Relaxed structures: KNaTiF6

In KNaTiF6, every Ti atom was replaced by Si, Sn or Hf. Each began in the structure of KNaTiF6, and the atoms and the lattice relaxed within its symmetry.

KNaTiF6 (P312), relaxed in WC (Quantum ESPRESSO):
{"group": "P312", "cell": {"a": 5.691, "c": 5.427}, "sites": [["F", "6l", 0.4011, 0.0561, 0.6965], ["K", "1a", 0, 0, 0], ["Na", "1d", "1/3", "2/3", 0.5], ["Ti", "1f", "2/3", "1/3", 0.5]]}

KNaTiF6 (P312), relaxed in MS1 (VASP):
{"group": "P312", "cell": {"a": 5.668, "c": 5.439}, "sites": [["F", "6l", 0.3996, 0.0517, 0.6969], ["K", "1a", 0, 0, 0], ["Na", "1d", "1/3", "2/3", 0.5], ["Ti", "1f", "2/3", "1/3", 0.5]]}

KNaTiF6 (P312), relaxed in r2SCAN+SOC (our DFT code):
{"group": "P312", "cell": {"a": 5.631, "c": 5.373}, "sites": [["F", "6l", 0.3999, 0.0522, 0.6982], ["K", "1a", 0, 0, 0], ["Na", "1d", "1/3", "2/3", 0.5], ["Ti", "1f", "2/3", "1/3", 0.5]]}

KNaTiF6 (P312), relaxed in HSE06 (our DFT code):
{"group": "P312", "cell": {"a": 5.678, "c": 5.46}, "sites": [["F", "6l", 0.4024, 0.0558, 0.6943], ["K", "1a", 0, 0, 0], ["Na", "1d", "1/3", "2/3", 0.5], ["Ti", "1f", "2/3", "1/3", 0.5]]}

KNaSiF6 (P312), relaxed in r2SCAN (our DFT code):
{"group": "P312", "cell": {"a": 5.449, "c": 5.274}, "sites": [["F", "6l", 0.414, 0.0756, 0.6849], ["K", "1a", 0, 0, 0], ["Na", "1d", "1/3", "2/3", 0.5], ["Si", "1f", "2/3", "1/3", 0.5]]}

KNaSiF6 (P312), relaxed in PBEsol (our DFT code):
{"group": "P312", "cell": {"a": 5.482, "c": 5.291}, "sites": [["F", "6l", 0.4142, 0.0762, 0.6853], ["K", "1a", 0, 0, 0], ["Na", "1d", "1/3", "2/3", 0.5], ["Si", "1f", "2/3", "1/3", 0.5]]}

KNaSiF6 (P312), relaxed in MS1 (VASP):
{"group": "P312", "cell": {"a": 5.482, "c": 5.336}, "sites": [["F", "6l", 0.4142, 0.075, 0.6839], ["K", "1a", 0, 0, 0], ["Na", "1d", "1/3", "2/3", 0.5], ["Si", "1f", "2/3", "1/3", 0.5]]}

KNaSiF6 (P312), relaxed in r2SCAN+SOC (our DFT code):
{"group": "P312", "cell": {"a": 5.449, "c": 5.274}, "sites": [["F", "6l", 0.414, 0.0756, 0.6849], ["K", "1a", 0, 0, 0], ["Na", "1d", "1/3", "2/3", 0.5], ["Si", "1f", "2/3", "1/3", 0.5]]}

KNaSiF6 (P312), relaxed in HSE06 (our DFT code):
{"group": "P312", "cell": {"a": 5.492, "c": 5.352}, "sites": [["F", "6l", 0.4163, 0.078, 0.682], ["K", "1a", 0, 0, 0], ["Na", "1d", "1/3", "2/3", 0.5], ["Si", "1f", "2/3", "1/3", 0.5]]}

KNaSnF6 (P312), relaxed in PBEsol (our DFT code) (doubtful: two programs disagree under PBEsol):
{"group": "P312", "cell": {"a": 5.788, "c": 5.445}, "sites": [["F", "6l", 0.3898, 0.0421, 0.704], ["K", "1a", 0, 0, 0], ["Na", "1d", "1/3", "2/3", 0.5], ["Sn", "1f", "2/3", "1/3", 0.5]]}

KNaSnF6 (P312), relaxed in MS1 (VASP):
{"group": "P312", "cell": {"a": 5.786, "c": 5.481}, "sites": [["F", "6l", 0.39, 0.0401, 0.7031], ["K", "1a", 0, 0, 0], ["Na", "1d", "1/3", "2/3", 0.5], ["Sn", "1f", "2/3", "1/3", 0.5]]}

KNaSnF6 (P312), relaxed in r2SCAN+SOC (our DFT code):
{"group": "P312", "cell": {"a": 5.753, "c": 5.416}, "sites": [["F", "6l", 0.39, 0.041, 0.7042], ["K", "1a", 0, 0, 0], ["Na", "1d", "1/3", "2/3", 0.5], ["Sn", "1f", "2/3", "1/3", 0.5]]}

KNaSnF6 (P312), relaxed in HSE06 (our DFT code):
{"group": "P312", "cell": {"a": 5.803, "c": 5.509}, "sites": [["F", "6l", 0.3924, 0.0442, 0.7004], ["K", "1a", 0, 0, 0], ["Na", "1d", "1/3", "2/3", 0.5], ["Sn", "1f", "2/3", "1/3", 0.5]]}

KNaHfF6 (P312), relaxed in PBEsol (our DFT code) (doubtful: two programs disagree under PBEsol):
{"group": "P312", "cell": {"a": 5.822, "c": 5.43}, "sites": [["F", "6l", 0.3899, 0.039, 0.7057], ["Hf", "1f", "2/3", "1/3", 0.5], ["K", "1a", 0, 0, 0], ["Na", "1d", "1/3", "2/3", 0.5]]}

KNaHfF6 (P312), relaxed in WC (Quantum ESPRESSO):
{"group": "P312", "cell": {"a": 5.858, "c": 5.478}, "sites": [["F", "6l", 0.3909, 0.0416, 0.7039], ["Hf", "1f", "2/3", "1/3", 0.5], ["K", "1a", 0, 0, 0], ["Na", "1d", "1/3", "2/3", 0.5]]}

KNaHfF6 (P312), relaxed in MS1 (VASP):
{"group": "P312", "cell": {"a": 5.814, "c": 5.454}, "sites": [["F", "6l", 0.3918, 0.0386, 0.7042], ["Hf", "1f", "2/3", "1/3", 0.5], ["K", "1a", 0, 0, 0], ["Na", "1d", "1/3", "2/3", 0.5]]}

KNaHfF6 (P312), relaxed in r2SCAN+SOC (our DFT code):
{"group": "P312", "cell": {"a": 5.798, "c": 5.392}, "sites": [["F", "6l", 0.3897, 0.0368, 0.7068], ["Hf", "1f", "2/3", "1/3", 0.5], ["K", "1a", 0, 0, 0], ["Na", "1d", "1/3", "2/3", 0.5]]}

KNaHfF6 (P312), relaxed in HSE06 (our DFT code):
{"group": "P312", "cell": {"a": 5.852, "c": 5.503}, "sites": [["F", "6l", 0.3914, 0.0397, 0.7027], ["Hf", "1f", "2/3", "1/3", 0.5], ["K", "1a", 0, 0, 0], ["Na", "1d", "1/3", "2/3", 0.5]]}

KNaSnF6 (P312), held on the lattice of KNaTiF6, relaxed in r2SCAN (our DFT code):
{"group": "P312", "cell": {"a": 5.631, "c": 5.373}, "sites": [["F", "6l", 0.3863, 0.0366, 0.7073], ["K", "1a", 0, 0, 0], ["Na", "1d", "1/3", "2/3", 0.5], ["Sn", "1f", "2/3", "1/3", 0.5]]}

KNaSnF6 (P312), held on the lattice of KNaTiF6, relaxed in PBEsol (our DFT code):
{"group": "P312", "cell": {"a": 5.654, "c": 5.396}, "sites": [["F", "6l", 0.3856, 0.0374, 0.7075], ["K", "1a", 0, 0, 0], ["Na", "1d", "1/3", "2/3", 0.5], ["Sn", "1f", "2/3", "1/3", 0.5]]}

KNaSnF6 (P312), held on the lattice of KNaTiF6, relaxed in MS1 (VASP):
{"group": "P312", "cell": {"a": 5.668, "c": 5.441}, "sites": [["F", "6l", 0.3864, 0.0359, 0.706], ["K", "1a", 0, 0, 0], ["Na", "1d", "1/3", "2/3", 0.5], ["Sn", "1f", "2/3", "1/3", 0.5]]}

KNaSnF6 (P312), held on the lattice of KNaTiF6, relaxed in r2SCAN+SOC (our DFT code):
{"group": "P312", "cell": {"a": 5.631, "c": 5.373}, "sites": [["F", "6l", 0.3863, 0.0366, 0.7073], ["K", "1a", 0, 0, 0], ["Na", "1d", "1/3", "2/3", 0.5], ["Sn", "1f", "2/3", "1/3", 0.5]]}

KNaSnF6 (P312), held on the lattice of KNaTiF6, relaxed in HSE06 (our DFT code):
{"group": "P312", "cell": {"a": 5.678, "c": 5.46}, "sites": [["F", "6l", 0.3882, 0.0398, 0.7035], ["K", "1a", 0, 0, 0], ["Na", "1d", "1/3", "2/3", 0.5], ["Sn", "1f", "2/3", "1/3", 0.5]]}
